Relaxed structures: WSi2

One point defect at a time was put into WSi2: Si vacancy; W vacancy; N interstitial. The perfect cell has 27 atoms. Its lattice was held, and the atoms relaxed.

A neutral N interstitial in WSi2 (I4/mmm), 27-atom cell, relaxed in PBEsol (VASP):
{"group": "Imm2", "cell": {"a": 9.612, "b": 9.612, "c": 7.82}, "sites": [["N", "2a", 0, 0, 0.9437], ["Si", "2b", 0, 0.5, 0.0006], ["Si", "2b", 0, 0.5, 0.6706], ["Si", "4c", 0.1708, 0, 0.5005], ["Si", "4c", 0.178, 0, 0.1783], ["Si", "4d", 0, 0.1616, 0.6647], ["Si", "4d", 0, 0.174, 0.0119], ["Si", "8e", 0.165, 0.3314, 0.5021], ["Si", "8e", 0.1659, 0.3308, 0.1679], ["W", "2b", 0, 0.5, 0.3383], ["W", "4c", 0.1872, 0, 0.8231], ["W", "4d", 0, 0.1643, 0.3324], ["W", "8e", 0.1628, 0.3284, 0.8363]]}
